Relaxed structures: CaMoSiO5

In CaMoSiO5, one Si atom in 4 was replaced by Al, In or Bi. All runs used one cell of 32 atoms, in which the atoms and the lattice relaxed.

CaMoSiO5 (C2/c), spin-polarized, relaxed in r2SCAN:
{"group": "C2/c", "cell": {"a": 6.662, "b": 8.799, "c": 7.218, "beta": 113.73}, "sites": [["Ca", "4e", 0, 0.3331, 0.25], ["Mo", "4a", 0, 0, 0], ["O", "4e", 0, 0.0686, 0.25], ["O", "8f", 0.1097, 0.2157, 0.626], ["O", "8f", 0.1775, 0.4346, 0.9098], ["Si", "4e", 0, 0.3191, 0.75]]}

CaMoSiO5 (C2/c), spin-polarized, relaxed in HSE06:
{"group": "C2/c", "cell": {"a": 6.681, "b": 8.811, "c": 7.213, "beta": 114.17}, "sites": [["Ca", "4e", 0, 0.332, 0.25], ["Mo", "4a", 0, 0, 0], ["O", "4e", 0, 0.0695, 0.25], ["O", "8f", 0.1055, 0.2161, 0.6235], ["O", "8f", 0.1799, 0.4353, 0.9073], ["Si", "4e", 0, 0.3193, 0.75]]}

Al substituting for Si in CaMoSiO5 (C2/c), 1 in 4, spin-polarized, relaxed in r2SCAN:
32
Lattice="6.6599 -0.0034 0.0402 -0.3955 -4.4146 -6.6025 -0.4001 4.4117 -6.6003" pbc="T T T"
O 5.082 -0.604 -11.539
O 2.524 -0.604 -10.473
Mo 4.441 -0.01 -9.868
O -0.389 0.499 -9.388
O 1.507 2.575 -9.145
O 4.772 -1.886 -9.033
Ca 0.344 -1.464 -8.265
Al 0.335 1.623 -8.252
Si 3.668 -2.799 -8.235
O 3.668 0.58 -8.233
Ca 3.671 2.955 -8.244
O 2.566 -1.886 -7.437
O 5.825 2.571 -7.317
O 4.378 -3.817 -7.181
O 1.063 0.491 -7.128
Mo 2.89 -0.009 -6.599
O 4.804 -0.598 -5.988
O 1.455 3.84 -5.97
O -0.036 -2.525 -5.777
O 3.261 1.888 -5.774
Ca 5.566 1.461 -5.046
Si 5.533 -1.603 -4.93
O 2.244 -0.605 -4.93
Si 2.191 2.812 -4.936
Ca 2.147 -2.954 -4.802
O 4.462 -2.526 -4.092
O 1.098 1.887 -4.131
O 6.268 -0.581 -3.888
Mo 1.489 -0.005 -3.292
O 3.354 0.604 -2.696
O 0.735 0.585 -1.653
Mo 6.637 -0.007 0.026

Al substituting for Si in CaMoSiO5 (C2/c), 1 in 4, spin-polarized, relaxed in PBEsol:
32
Lattice="6.6438 -0.0023 0.0211 -0.3764 -4.3941 -6.5982 -0.3794 4.3923 -6.5968" pbc="T T T"
O 5.108 -0.595 -11.549
O 2.553 -0.596 -10.47
Mo 4.453 -0.008 -9.878
O -0.357 0.494 -9.394
O 1.538 2.564 -9.155
O 4.792 -1.867 -9.048
Ca 0.365 -1.459 -8.261
Al 0.358 1.621 -8.25
Si 3.683 -2.778 -8.243
O 3.682 0.571 -8.24
Ca 3.683 2.938 -8.245
O 2.575 -1.866 -7.437
O 5.823 2.561 -7.322
O 4.398 -3.804 -7.188
O 1.076 0.487 -7.117
Mo 2.907 -0.009 -6.604
O 4.806 -0.591 -6.007
O 1.466 3.832 -5.978
O -0.012 -2.517 -5.776
O 3.28 1.874 -5.79
Ca 5.588 1.461 -5.096
Si 5.532 -1.599 -4.941
O 2.248 -0.595 -4.934
Si 2.203 2.795 -4.942
Ca 2.141 -2.933 -4.777
O 4.454 -2.52 -4.095
O 1.102 1.875 -4.129
O 6.268 -0.567 -3.9
Mo 1.492 -0.002 -3.298
O 3.344 0.594 -2.703
O 0.738 0.57 -1.654
Mo 6.624 -0.003 0.011

Al substituting for Si in CaMoSiO5 (C2/c), 1 in 4, spin-polarized, relaxed in HSE06:
32
Lattice="6.6878 -0.0006 0.0332 -0.3922 -4.4055 -6.5902 -0.393 4.4058 -6.5904" pbc="T T T"
O 5.111 -0.568 -11.528
O 2.565 -0.58 -10.485
Mo 4.47 -0.005 -9.856
O -0.414 0.482 -9.336
O 1.507 2.567 -9.151
O 4.781 -1.891 -9.045
Si 3.69 -2.799 -8.226
Ca 0.349 -1.474 -8.246
O 3.69 0.555 -8.224
Al 0.345 1.618 -8.24
Ca 3.693 2.936 -8.231
O 2.601 -1.891 -7.406
O 5.872 2.566 -7.295
O 4.423 -3.818 -7.192
O 1.106 0.479 -7.149
Mo 2.908 -0.005 -6.592
O 4.811 -0.577 -5.96
O 1.444 3.845 -5.942
O -0.046 -2.511 -5.788
O 3.26 1.895 -5.784
Ca 5.582 1.479 -5.023
Si 5.565 -1.588 -4.929
O 2.263 -0.569 -4.923
Si 2.204 2.817 -4.929
Ca 2.182 -2.929 -4.829
O 4.508 -2.51 -4.073
O 1.126 1.894 -4.103
O 6.324 -0.563 -3.912
Mo 1.499 -0.006 -3.287
O 3.351 0.589 -2.672
O 0.741 0.554 -1.649
Mo 6.664 -0.005 0.019

In substituting for Si in CaMoSiO5 (C2/c), 1 in 4, spin-polarized, relaxed in r2SCAN:
32
Lattice="6.7693 0 0.0149 -0.3787 -4.4622 -6.6321 -0.3787 4.4622 -6.6321" pbc="T T T"
O 5.123 -0.627 -11.608
O 2.589 -0.55 -10.583
Mo 4.539 0.013 -9.938
O -0.406 0.296 -9.476
O 4.854 -1.911 -9.114
Si 3.757 -2.795 -8.281
Ca 0.373 -1.572 -8.288
O 3.757 0.545 -8.281
In 0.373 1.75 -8.288
Ca 3.757 3.029 -8.281
O 2.661 -1.911 -7.447
O 4.465 -3.804 -7.214
O 5.737 2.65 -7.187
O 1.151 0.296 -7.1
Mo 6.323 -4.423 -6.599
Mo 2.976 0.013 -6.623
O 4.926 -0.55 -5.978
O 1.432 3.862 -6.005
O 0.002 -2.52 -5.833
O 3.239 1.915 -5.791
Ca 2.347 -2.942 -5.008
Si 5.7 -1.587 -4.981
O 2.392 -0.627 -4.953
Ca 5.546 1.52 -4.921
Si 2.194 2.875 -4.948
O 4.655 -2.547 -4.138
O 1.123 1.942 -4.111
O 6.462 -0.601 -3.925
Mo 1.571 0.039 -3.331
O 2.157 -1.812 -2.742
O 3.428 0.659 -2.715
O 0.751 0.45 -1.656

In substituting for Si in CaMoSiO5 (C2/c), 1 in 4, spin-polarized, relaxed in PBEsol:
32
Lattice="6.749 0 -0.0073 -0.3559 -4.4402 -6.6264 -0.3559 4.4402 -6.6264" pbc="T T T"
O 5.17 -0.621 -11.621
O 2.63 -0.541 -10.585
Mo 4.55 0.02 -9.946
O -0.358 0.29 -9.492
O 4.868 -1.895 -9.142
Si 3.773 -2.774 -8.288
Ca 0.399 -1.568 -8.284
O 3.773 0.534 -8.288
In 0.399 1.737 -8.284
Ca 3.773 3.005 -8.288
O 2.679 -1.895 -7.433
O 4.494 -3.793 -7.229
O 5.742 2.633 -7.191
O 1.156 0.29 -7.076
Mo 6.327 -4.406 -6.61
Mo 2.997 0.02 -6.629
O 4.916 -0.541 -5.99
O 1.443 3.853 -6.011
O 0.016 -2.513 -5.838
O 3.257 1.903 -5.814
Ca 2.332 -2.915 -4.989
Si 5.694 -1.582 -4.994
O 2.377 -0.621 -4.954
Ca 5.571 1.526 -4.96
Si 2.208 2.858 -4.955
O 4.646 -2.537 -4.135
O 1.137 1.927 -4.104
O 6.459 -0.587 -3.938
Mo 1.575 0.034 -3.339
O 2.16 -1.807 -2.757
O 3.409 0.648 -2.719
O 0.755 0.436 -1.658

In substituting for Si in CaMoSiO5 (C2/c), 1 in 4, spin-polarized, relaxed in HSE06:
32
Lattice="6.8025 0 0.0127 -0.3785 -4.4501 -6.6273 -0.3785 4.4501 -6.6273" pbc="T T T"
O 5.139 -0.609 -11.591
O 2.612 -0.545 -10.587
Mo 4.562 0.005 -9.931
O -0.444 0.289 -9.427
O 4.862 -1.914 -9.128
Si 3.778 -2.798 -8.276
Ca 0.377 -1.575 -8.282
O 3.778 0.513 -8.276
In 0.377 1.74 -8.282
Ca 3.778 3.019 -8.276
O 2.695 -1.914 -7.424
O 4.503 -3.805 -7.227
O 5.787 2.663 -7.192
O 1.199 0.289 -7.138
Mo 6.359 -4.409 -6.598
Mo 2.995 0.005 -6.622
O 4.945 -0.545 -5.965
O 1.429 3.861 -5.984
O -0.016 -2.529 -5.821
O 3.246 1.914 -5.809
Ca 2.375 -2.926 -5.019
Si 5.725 -1.58 -4.973
O 2.418 -0.609 -4.961
Si 2.21 2.87 -4.952
Ca 5.561 1.524 -4.906
O 4.689 -2.536 -4.116
O 1.149 1.921 -4.116
O 6.507 -0.589 -3.941
Mo 1.577 0.041 -3.327
O 2.149 -1.787 -2.733
O 3.432 0.645 -2.698
O 0.756 0.469 -1.655

Bi substituting for Si in CaMoSiO5 (C2/c), 1 in 4, spin-polarized, relaxed in r2SCAN:
32
Lattice="6.8884 0 -0.0425 -0.3288 -4.4644 -6.6901 -0.3288 4.4644 -6.6901" pbc="T T T"
Mo 6.137 0.001 -13.38
O 5.35 -0.483 -11.712
O 2.745 -0.531 -10.755
Mo 4.658 0.002 -10.055
O -0.377 0.195 -9.474
O 4.957 -1.927 -9.268
Si 3.894 -2.811 -8.389
Ca 0.45 -1.672 -8.368
O 3.894 0.595 -8.389
Bi 0.45 1.767 -8.368
Ca 3.894 3.031 -8.389
O 2.832 -1.927 -7.511
O 4.641 -3.816 -7.356
O 1.277 0.195 -7.262
O 5.781 2.643 -7.115
Mo 3.131 0.002 -6.723
O 5.044 -0.531 -6.023
O 1.461 3.872 -6.037
O 0.027 -2.504 -5.918
O 3.29 1.937 -5.894
Ca 2.477 -2.903 -5.121
Si 5.863 -1.588 -5.077
O 2.438 -0.483 -5.066
Ca 5.64 1.562 -4.967
Si 2.254 2.877 -5.011
O 4.828 -2.528 -4.194
O 6.657 -0.592 -4.052
O 1.202 1.96 -4.127
Mo 1.652 0.001 -3.399
O 2.337 -1.821 -2.973
O 3.477 0.648 -2.732
O 0.779 0.362 -1.678

Bi substituting for Si in CaMoSiO5 (C2/c), 1 in 4, spin-polarized, relaxed in PBEsol:
32
Lattice="6.8962 0 -0.0652 -0.3071 -4.4348 -6.6837 -0.3071 4.4348 -6.6837" pbc="T T T"
Mo 6.185 -0.003 -13.392
O 5.4 -0.48 -11.725
O 2.793 -0.504 -10.761
Mo 4.696 0.015 -10.066
O -0.35 0.183 -9.46
O 4.988 -1.916 -9.3
Si 3.926 -2.784 -8.395
Ca 0.478 -1.67 -8.363
O 3.926 0.56 -8.395
Bi 0.478 1.768 -8.363
Ca 3.926 2.993 -8.395
O 2.864 -1.916 -7.491
O 4.689 -3.802 -7.375
O 1.306 0.183 -7.265
O 5.802 2.621 -7.125
Mo 3.157 0.015 -6.725
O 5.06 -0.504 -6.03
O 1.457 3.856 -6.026
O 0.033 -2.495 -5.939
O 3.309 1.929 -5.913
Ca 2.498 -2.863 -5.117
Si 5.887 -1.573 -5.099
O 2.452 -0.48 -5.065
Ca 5.662 1.571 -4.99
Si 2.273 2.861 -5.008
O 4.851 -2.505 -4.194
O 6.703 -0.579 -4.08
O 1.23 1.94 -4.103
Mo 1.668 -0.003 -3.399
O 2.358 -1.814 -2.982
O 3.47 0.633 -2.732
O 0.785 0.329 -1.679

Bi substituting for Si in CaMoSiO5 (C2/c), 1 in 4, spin-polarized, relaxed in HSE06:
32
Lattice="6.9714 0 -0.0548 -0.3206 -4.4504 -6.662 -0.3206 4.4504 -6.662" pbc="T T T"
Mo 6.233 -0.001 -13.343
O 5.438 -0.444 -11.674
O 2.838 -0.507 -10.758
Mo 4.734 0.001 -10.024
O -0.415 0.179 -9.369
O 4.984 -1.944 -9.286
Si 3.956 -2.821 -8.362
O 3.956 0.537 -8.362
Ca 3.956 2.985 -8.362
Ca 0.471 -1.683 -8.334
Bi 0.471 1.757 -8.334
O 4.753 -3.835 -7.383
O 2.929 -1.944 -7.437
O 1.356 0.179 -7.3
O 5.882 2.621 -7.085
Mo 3.178 0.001 -6.7
O 5.074 -0.507 -5.966
O 1.45 3.896 -5.963
O -0.013 -2.481 -5.928
O 3.293 1.955 -5.931
Ca 2.515 -2.877 -5.097
Si 5.94 -1.564 -5.062
O 2.475 -0.444 -5.05
Ca 5.718 1.573 -4.964
Si 2.294 2.887 -4.999
O 4.941 -2.495 -4.13
O 1.275 1.97 -4.078
O -0.188 -0.554 -4.044
Mo 1.68 -0.001 -3.38
O 2.351 -1.83 -2.977
O 3.48 0.615 -2.679
O 0.791 0.328 -1.672
